Hexagonal Zr2Ir2InAl from first principles

This crystal was modelled from Zr2Pt2GaAl (P-6m2) by replacing Pt by Ir, then replacing Ga by In.

r2SCAN: meta-GGA DFT (VASP), gave the structure
HSE06: hybrid DFT (VASP), at the r2SCAN geometry
PBEsol: plane-wave DFT (GPAW), relaxed for itself

Computing times, on virtual CPUs of a shared AMD EPYC server
Method | k-points | One run
r2SCAN (VASP) | 10×10×7 | not given
PBEsol (GPAW) | 10×10×7 | 2.3 min on 4 CPUs
r2SCAN+rVV10 (VASP) | 10×10×7 | not given
rMGGAC (VASP) | 10×10×7 | not given
HSE06 (VASP) | 8×8×6 | not given
HSE03 (VASP) | 8×8×6 | not given
RPA@r2SCAN (VASP) | n/a | not given
One run is the wall time to compute the 6-atom cell from scratch, at fixed geometry with those k-points, plus any analysis of its bands, orbitals and charges, which differs between methods. HSE06 (VASP) takes its exact exchange from every second k-point along each axis. HSE03 (VASP) takes its exact exchange from every second k-point along each axis. The RPA's time for a cell covers about twenty starts of its program, on the primitive cell and several k-meshes, which count as one run.

A machine-learned potential finds that this structure, once disturbed, distorts and gains at least 102 meV per atom. HSE06 tends to make a metal's bands too wide and its moments too large, so a GGA is often nearer to measurement. The density of states is a broadened average over interpolated bands, and can be 20% or more from the value at the Fermi level itself.

data_Zr2Ir2InAl
_symmetry_space_group_name_H-M 'P-6m2'
_symmetry_Int_Tables_number 187
_cell_length_a 4.593
_cell_length_b 4.593
_cell_length_c 5.82
_cell_angle_alpha 90
_cell_angle_beta 90
_cell_angle_gamma 120
loop_
_atom_site_label
_atom_site_fract_x
_atom_site_fract_y
_atom_site_fract_z
Al1 0.6667 0.3333 0
In1 0.3333 0.6667 0.5
Zr1 0 0 0.246
Ir1 0.3333 0.6667 0
Ir2 0.6667 0.3333 0.5

Method | Formation energy (eV/atom) | Volume per atom (Å³) | Density of states at E_F (states/eV per atom)
r2SCAN | −0.720 | 17.72 | 0.61
HSE06 | n/a | n/a | 0.37
PBEsol | −0.642 | 17.20 | 0.55

It has no band gap in r2SCAN, and the states at the Fermi level are mainly Zr d and Ir d. It has none in HSE06 or HSE03 either.

At 0 K, the machine-learned potential PET-OMAD-S finds it unstable, with imaginary vibration in a supercell of 48 atoms (down to 60i cm⁻¹). The RPA's numerical error is about 5 meV per atom in a crystal with a clear gap and 15 in one without, or at times three times that, so it doesn't resolve smaller differences. In RPA@r2SCAN (VASP), at the r2SCAN geometry, this crystal's formation energy from the elements is −0.662 eV/atom.